Relaxed structures: CuInO2

A uniaxial stress strained CuInO2 along [0001]. Positive strain is tensile. The atoms and the rest of the lattice relaxed, so that the only stress is the imposed one.

CuInO2 (R-3m), relaxed in PBE (VASP):
{"group": "R-3m", "cell": {"a": 3.36, "c": 17.52}, "sites": [["Cu", "3a", 0, 0, 0], ["In", "3b", 0, 0, 0.5], ["O", "6c", 0, 0, 0.1057]]}

CuInO2 (R-3m), -1% uniaxial strain along [0001], relaxed in PBE (VASP):
{"group": "R-3m", "cell": {"a": 3.374, "c": 17.344}, "sites": [["Cu", "3a", 0, 0, 0], ["In", "3b", 0, 0, 0.5], ["O", "6c", 0, 0, 0.1062]]}

CuInO2 (R-3m), -1% uniaxial strain along [0001], relaxed in r2SCAN (VASP):
{"group": "R-3m", "cell": {"a": 3.325, "c": 17.209}, "sites": [["Cu", "3a", 0, 0, 0], ["In", "3b", 0, 0, 0.5], ["O", "6c", 0, 0, 0.1061]]}

CuInO2 (R-3m), -2% uniaxial strain along [0001], relaxed in PBE (VASP):
{"group": "R-3m", "cell": {"a": 3.388, "c": 17.169}, "sites": [["Cu", "3a", 0, 0, 0], ["In", "3b", 0, 0, 0.5], ["O", "6c", 0, 0, 0.1067]]}

CuInO2 (R-3m), -2% uniaxial strain along [0001], relaxed in r2SCAN (VASP):
{"group": "R-3m", "cell": {"a": 3.341, "c": 17.035}, "sites": [["Cu", "3a", 0, 0, 0], ["In", "3b", 0, 0, 0.5], ["O", "6c", 0, 0, 0.1066]]}

CuInO2 (R-3m), -3% uniaxial strain along [0001], relaxed in PBE (VASP):
{"group": "R-3m", "cell": {"a": 3.403, "c": 16.994}, "sites": [["Cu", "3a", 0, 0, 0], ["In", "3b", 0, 0, 0.5], ["O", "6c", 0, 0, 0.1073]]}

CuInO2 (R-3m), -3% uniaxial strain along [0001], relaxed in LDA (Quantum ESPRESSO) (doubtful):
{"group": "R-3m", "cell": {"a": 3.309, "c": 16.592}, "sites": [["Cu", "3a", 0, 0, 0], ["In", "3b", 0, 0, 0.5], ["O", "6c", 0, 0, 0.1071]]}

CuInO2 (R-3m), -3% uniaxial strain along [0001], relaxed in r2SCAN (VASP):
{"group": "R-3m", "cell": {"a": 3.355, "c": 16.861}, "sites": [["Cu", "3a", 0, 0, 0], ["In", "3b", 0, 0, 0.5], ["O", "6c", 0, 0, 0.1072]]}

CuInO2 (R-3m), -3% uniaxial strain along [0001], other dimensions held, relaxed in PBE (VASP):
{"group": "R-3m", "cell": {"a": 3.36, "c": 16.994}, "sites": [["Cu", "3a", 0, 0, 0], ["In", "3b", 0, 0, 0.5], ["O", "6c", 0, 0, 0.1068]]}

CuInO2 (R-3m), -3% uniaxial strain along [0001], other dimensions held, relaxed in r2SCAN (VASP):
{"group": "R-3m", "cell": {"a": 3.312, "c": 16.861}, "sites": [["Cu", "3a", 0, 0, 0], ["In", "3b", 0, 0, 0.5], ["O", "6c", 0, 0, 0.1067]]}
